Relaxed structures: SrNb2O6

In SrNb2O6, every Sr atom was replaced by Ca, Ba or Pb. Each began in the structure of SrNb2O6, and the atoms and the lattice relaxed within its symmetry.

SrNb2O6 (C2/m), relaxed in PBEsol (our DFT code):
{"group": "C2/m", "cell": {"a": 9.964, "b": 3.858, "c": 7.507, "beta": 114.94}, "sites": [["Nb", "4i", 0.1773, 0, 0.6201], ["O", "4i", 0.0151, 0, 0.6779], ["O", "4i", 0.1717, 0.5, 0.1368], ["O", "4i", 0.1999, 0.5, 0.5653], ["Sr", "2a", 0, 0, 0]]}

SrNb2O6 (C2/m), relaxed in vdW-DF-C09 (SIESTA):
{"group": "C2/m", "cell": {"a": 9.896, "b": 3.87, "c": 7.497, "beta": 114.38}, "sites": [["Nb", "4i", 0.1771, 0, 0.6216], ["O", "4i", 0.0107, 0, 0.6762], ["O", "4i", 0.1743, 0.5, 0.1319], ["O", "4i", 0.1996, 0.5, 0.5659], ["Sr", "2a", 0, 0, 0]]}

CaNb2O6 (C2/m), relaxed in vdW-DF-C09 (SIESTA):
{"group": "C2/m", "cell": {"a": 9.94, "b": 3.815, "c": 7.191, "beta": 116.0}, "sites": [["Ca", "2a", 0, 0, 0], ["Nb", "4i", 0.1792, 0, 0.6301], ["O", "4i", 0.0146, 0, 0.6876], ["O", "4i", 0.1622, 0.5, 0.1141], ["O", "4i", 0.2005, 0.5, 0.5677]]}

BaNb2O6 (C2/m), relaxed in PBEsol (our DFT code):
{"group": "C2/m", "cell": {"a": 9.903, "b": 3.9, "c": 7.8, "beta": 112.56}, "sites": [["Ba", "2a", 0, 0, 0], ["Nb", "4i", 0.1746, 0, 0.613], ["O", "4i", 0.0091, 0, 0.6668], ["O", "4i", 0.1864, 0.5, 0.1535], ["O", "4i", 0.1981, 0.5, 0.5629]]}

BaNb2O6 (C2/m), relaxed in vdW-DF-C09 (SIESTA):
{"group": "C2/m", "cell": {"a": 9.752, "b": 3.913, "c": 7.787, "beta": 111.29}, "sites": [["Ba", "2a", 0, 0, 0], ["Nb", "4i", 0.1744, 0, 0.6153], ["O", "4i", 0.0024, 0, 0.6645], ["O", "4i", 0.1915, 0.5, 0.1484], ["O", "4i", 0.1968, 0.5, 0.5638]]}

PbNb2O6 (C2/m), relaxed in vdW-DF-C09 (SIESTA):
{"group": "C2/m", "cell": {"a": 9.914, "b": 3.858, "c": 7.546, "beta": 113.41}, "sites": [["Nb", "4i", 0.1759, 0, 0.6202], ["O", "4i", 0.0078, 0, 0.6724], ["O", "4i", 0.1806, 0.5, 0.1346], ["O", "4i", 0.1989, 0.5, 0.5642], ["Pb", "2a", 0, 0, 0]]}

CaNb2O6 (C2/m), held on the lattice of SrNb2O6, relaxed in r2SCAN (our DFT code):
{"group": "C2/m", "cell": {"a": 9.989, "b": 3.869, "c": 7.54, "beta": 114.58}, "sites": [["Ca", "2a", 0, 0, 0], ["Nb", "4i", 0.1816, 0, 0.6274], ["O", "4i", 0.0208, 0, 0.6861], ["O", "4i", 0.1626, 0.5, 0.136], ["O", "4i", 0.2, 0.5, 0.5667]]}

CaNb2O6 (C2/m), held on the lattice of SrNb2O6, relaxed in PBEsol (our DFT code):
{"group": "C2/m", "cell": {"a": 9.964, "b": 3.858, "c": 7.507, "beta": 114.94}, "sites": [["Ca", "2a", 0, 0, 0], ["Nb", "4i", 0.1807, 0, 0.6252], ["O", "4i", 0.0199, 0, 0.6856], ["O", "4i", 0.1617, 0.5, 0.1361], ["O", "4i", 0.1996, 0.5, 0.5659]]}

CaNb2O6 (C2/m), held on the lattice of SrNb2O6, relaxed in vdW-DF-C09 (SIESTA):
{"group": "C2/m", "cell": {"a": 9.897, "b": 3.87, "c": 7.497, "beta": 114.39}, "sites": [["Ca", "2a", 0, 0, 0], ["Nb", "4i", 0.1801, 0, 0.6259], ["O", "4i", 0.0154, 0, 0.6842], ["O", "4i", 0.1632, 0.5, 0.1328], ["O", "4i", 0.1987, 0.5, 0.5657]]}
